Relaxed structures: MoCo2Pt

The outermost plane of Co on both faces of a (100) film of MoCo2Pt was replaced by Ni, Rh or Ir. The film has 16 atoms in its cell. They relaxed, at the in-plane lattice that an earlier step gave it.

A (100) film of MoCo2Pt, about 7 Å thick, spin-polarized, relaxed in PBEsol:
16
Lattice="3.6507 0 0 0 7.545 0 0 0 18.4753" pbc="T T F"
Pt 0 1.908 6.477
Mo 1.825 3.851 6.575
Co 0 5.549 6.638
Co 1.825 7.503 6.608
Co 1.825 1.993 8.232
Co 0 3.752 8.229
Mo 0 7.532 8.204
Pt 1.825 5.637 8.415
Pt 0 1.864 10.06
Co 0 5.766 10.243
Co 1.825 7.525 10.246
Mo 1.825 3.76 10.272
Co 1.825 1.776 11.837
Mo 0 0.079 11.9
Co 0 3.73 11.868
Pt 1.825 5.68 11.998

A (100) film of MoCo2Pt, about 7 Å thick, spin-polarized, relaxed in r2SCAN (doubtful):
16
Lattice="3.6507 0 0 0 7.545 0 0 0 18.4753" pbc="T T F"
Pt 0 1.901 6.434
Co 1.825 7.443 6.362
Mo 1.825 3.824 6.474
Co 0 5.604 6.476
Mo 0 0.007 8.219
Co 1.825 1.987 8.268
Co 0 3.766 8.27
Pt 1.825 5.648 8.337
Pt 0 1.875 10.138
Co 0 5.759 10.208
Co 1.825 7.539 10.205
Mo 1.825 3.779 10.256
Mo 0 0.051 12.001
Co 1.825 1.832 12
Pt 1.825 5.673 12.042
Co 0 3.671 12.113

A (100) film of MoCo2Pt, about 7 Å thick, with Ni for the outermost Co, spin-polarized, relaxed in PBEsol:
16
Lattice="3.6507 0 0 0 7.545 0 0 0 18.5211" pbc="T T F"
Pt 0 1.91 6.529
Mo 1.825 3.785 6.635
Ni 0 5.563 6.631
Ni 1.825 7.521 6.591
Mo 0 7.539 8.248
Co 1.825 2.013 8.322
Co 0 3.751 8.273
Pt 1.825 5.643 8.411
Pt 0 1.871 10.11
Co 0 5.786 10.199
Co 1.825 7.523 10.248
Mo 1.825 3.766 10.273
Mo 0 0.012 11.886
Ni 1.825 1.79 11.89
Ni 0 3.749 11.93
Pt 1.825 5.682 11.992

A (100) film of MoCo2Pt, about 7 Å thick, with Ni for the outermost Co, spin-polarized, relaxed in r2SCAN (doubtful):
16
Lattice="3.6507 0 0 0 7.545 0 0 0 18.5211" pbc="T T F"
Pt 0 1.929 6.43
Mo 1.825 3.827 6.523
Ni 1.825 7.5 6.545
Ni 0 5.529 6.577
Mo 0 0.008 8.176
Co 1.825 2.016 8.279
Co 0 3.745 8.314
Pt 1.825 5.626 8.393
Pt 0 1.853 10.128
Co 0 5.788 10.242
Co 1.825 7.517 10.207
Mo 1.825 3.78 10.345
Ni 1.825 1.757 11.944
Mo 0 0.055 11.998
Ni 0 3.728 11.976
Pt 1.825 5.702 12.091

A (100) film of MoCo2Pt, about 7 Å thick, with Rh for the outermost Co, spin-polarized, relaxed in PBEsol:
16
Lattice="3.6507 0 0 0 7.545 0 0 0 18.5211" pbc="T T F"
Rh 1.825 0.003 6.447
Rh 0 5.488 6.426
Pt 0 1.977 6.492
Mo 1.825 3.785 6.588
Mo 0 7.542 8.199
Co 1.825 2.001 8.321
Co 0 3.766 8.305
Pt 1.825 5.619 8.44
Pt 0 1.846 10.081
Co 0 5.773 10.2
Co 1.825 7.538 10.216
Mo 1.825 3.77 10.322
Mo 0 0.012 11.933
Pt 1.825 5.749 12.029
Rh 1.825 1.716 12.096
Rh 0 3.775 12.074

A (100) film of MoCo2Pt, about 7 Å thick, with Rh for the outermost Co, spin-polarized, relaxed in r2SCAN (doubtful):
16
Lattice="3.6507 0 0 0 7.545 0 0 0 18.5211" pbc="T T F"
Rh 1.825 0.005 6.416
Pt 0 1.994 6.367
Rh 0 5.486 6.365
Mo 1.825 3.803 6.463
Mo 0 0 8.141
Co 1.825 2.006 8.259
Co 0 3.749 8.31
Pt 1.825 5.591 8.421
Pt 0 1.819 10.1
Co 1.825 7.522 10.211
Co 0 5.779 10.262
Mo 1.825 3.772 10.38
Mo 0 0.031 12.058
Rh 0 3.777 12.105
Rh 1.825 1.714 12.156
Pt 1.825 5.766 12.154

A (100) film of MoCo2Pt, about 7 Å thick, with Ir for the outermost Co, spin-polarized, relaxed in PBEsol:
16
Lattice="3.6507 0 0 0 7.545 0 0 0 18.5211" pbc="T T F"
Pt 0 1.958 6.448
Mo 1.825 3.812 6.498
Ir 0 5.532 6.473
Ir 1.825 7.536 6.457
Mo 0 0.01 8.2
Co 1.825 1.983 8.263
Co 0 3.748 8.269
Pt 1.825 5.601 8.46
Pt 0 1.829 10.061
Mo 1.825 3.782 10.321
Co 0 5.755 10.258
Co 1.825 7.521 10.252
Mo 0 0.039 12.023
Ir 1.825 1.76 12.049
Ir 0 3.764 12.064
Pt 1.825 5.73 12.073

A (100) film of MoCo2Pt, about 7 Å thick, with Ir for the outermost Co, spin-polarized, relaxed in r2SCAN (doubtful):
16
Lattice="3.6507 0 0 0 7.545 0 0 0 18.5211" pbc="T T F"
Pt 0 1.961 6.306
Mo 1.825 3.86 6.348
Ir 0 5.508 6.42
Ir 1.825 7.527 6.43
Mo 0 0.015 8.14
Co 1.825 2.008 8.186
Co 0 3.727 8.27
Pt 1.825 5.574 8.458
Pt 0 1.802 10.063
Co 0 5.781 10.335
Co 1.825 7.499 10.251
Mo 1.825 3.787 10.381
Ir 1.825 1.735 12.101
Ir 0 3.754 12.091
Mo 0 0.087 12.173
Pt 1.825 5.734 12.215
